Relaxed structures from a DFT study of BAs (F-43m)

They can include metastable forms, forms that only their symmetry keeps from distorting, and reference structures, such as a clean host or a free molecule. Many lattices were held, and may come from another functional.

The perfect crystal (BAs), relaxed in PBEsol with the lattice free:
{"group": "F-43m", "cell": {"a": 4.778}, "sites": [["As", "4d", 0.25, 0.25, 0.75], ["B", "4a", 0, 0, 0]]}
